BaMgSe2O8 (R-3)

This crystal was derived from BaMgS2O8 (R-3) by replacing S by Se.

Method
r2SCAN: meta-GGA DFT (VASP), gave the structure
HSE06: hybrid DFT (VASP), relaxed for itself
PBEsol: plane-wave DFT (VASP), relaxed for itself
MACE-MPA-0: machine-learned potential, relaxed for itself

Computing times, on virtual CPUs of a shared Intel Xeon server
Method | k-points | One run
r2SCAN (VASP) | 6×6×6 | 5.2 min on 1 CPU
PBEsol (VASP) | 6×6×6 | 3.1 min on 1 CPU
RS-DDH (VASP) | 4×4×4 | 10 min on 16 CPUs
HSE06 (VASP) | 3×3×3 | 2.7 min on 16 CPUs
MACE-MPA-0 | n/a | under 1 s on 1 CPU
One run is the wall time to compute the 12-atom cell from scratch, at fixed geometry with those k-points, plus any analysis of its bands, orbitals and charges, which differs between methods. One run of RS-DDH (VASP) leaves out the run for its permittivity. Semilocal runs correct the energies, forces and stresses of HSE06 (VASP) for a coarse k-mesh, and a single run's time leaves them out.

The HSE06 k-mesh is coarse, which can put its gap about 0.05 eV off.

Properties
Property | r2SCAN | HSE06 | PBEsol | MACE-MPA-0
Band gap (eV) | 4.48 | 5.96 | 3.59 | n/a
Formation energy (eV/atom) | −1.733 | −1.620 | −1.631 | −1.693
Volume per atom (Å³) | 13.75 | 14.09 | 13.64 | 14.61
Mean static permittivity | n/a | n/a | 9.1 | n/a
Bulk modulus (GPa) | 52 | n/a | 50 | 42
Harmonic-mean electron mass (m_e) | 0.553 | 0.502 | 0.533 | n/a
Mean electronic permittivity | n/a | n/a | 3.17 | n/a

In r2SCAN the gap is nearly direct; the valence edge is mainly O p; the conduction edge is mainly O p, O s and Se s.

Stability
At 0 K, PBEsol finds no imaginary vibration at the zone centre, though MACE-MPA-0 finds a vibration that is very soft or unstable.

Structure
data_BaMgSe2O8
_symmetry_space_group_name_H-M 'R-3'
_symmetry_Int_Tables_number 148
_cell_length_a 5.044
_cell_length_b 5.044
_cell_length_c 22.466
_cell_angle_alpha 90
_cell_angle_beta 90
_cell_angle_gamma 120
loop_
_atom_site_label
_atom_site_fract_x
_atom_site_fract_y
_atom_site_fract_z
O1 0 0 0.3155
O2 0.3595 0.0112 0.1119
Mg1 0 0 0.5
Se1 0 0 0.2417
Ba1 0 0 0

Mg has 6 O at 2.08 Å; Se has 4 O at 1.65 to 1.66 Å.